Monoclinic Zr2HfTiGe4Si4 from first principles

This crystal was derived from ZrTiGe2Si2 (C2; itself made from TiSi2 by substitution) by replacing 50% of the Ti by Hf in an ordered pattern.

Method
Structure relaxed by r2SCAN in the program VASP. Relaxed separately: PBEsol (VASP) and the machine-learned potential PET-OMat-S.

Computing times, on virtual CPUs of a shared Intel Xeon server
Method | k-points | One run
r2SCAN (VASP) | 7×5×5 | not given
r2SCAN (GPAW) | 7×5×5 | 3.2 min on 8 CPUs
PBEsol (VASP) | 7×5×5 | not given
MS2 (VASP) | 7×5×5 | not given
PET-OMat-S | n/a | under 1 s on 1 CPU
One run is the wall time to compute the 12-atom cell from scratch, at fixed geometry with those k-points, plus any analysis of its bands, orbitals and charges, which differs between methods.

The density of states is a broadened average over interpolated bands, and can be 20% or more from the value at the Fermi level itself.

Structure
The crystal is monoclinic (C2). Its primitive cell in extended XYZ format, in Å:
12
Lattice="-5.1052 0 0.0014 -0.0013 -4.3614 4.4726 -0.0013 4.3614 4.4726" pbc="T T T"
Si -2.534 1.398 4.429
Si -0.021 -2.963 4.517
Si -3.831 -0.818 6.71
Si -1.277 -0.778 2.237
Hf -3.831 2.171 6.71
Ti -1.277 2.168 2.237
Ge -2.534 -1.39 4.516
Ge -0.021 2.972 4.43
Ge -3.83 0.826 2.237
Ge -1.278 0.793 6.709
Zr -2.561 4.352 4.473
Zr -5.1 -0.009 4.475

Properties
Method | Formation energy (eV/atom) | Volume per atom (Å³) | Bulk modulus (GPa) | Density of states within 0.4 eV of E_F (states/eV per atom)
r2SCAN | −0.462 | 16.60 | n/a | 0.32
PBEsol | −0.590 | 16.26 | n/a | 0.34
PET-OMat-S | −0.484 | 16.90 | 118 | n/a

It has no band gap in r2SCAN.

Stability
At 0 K, PET-OMat-S finds no imaginary vibration in a supercell of 24 atoms.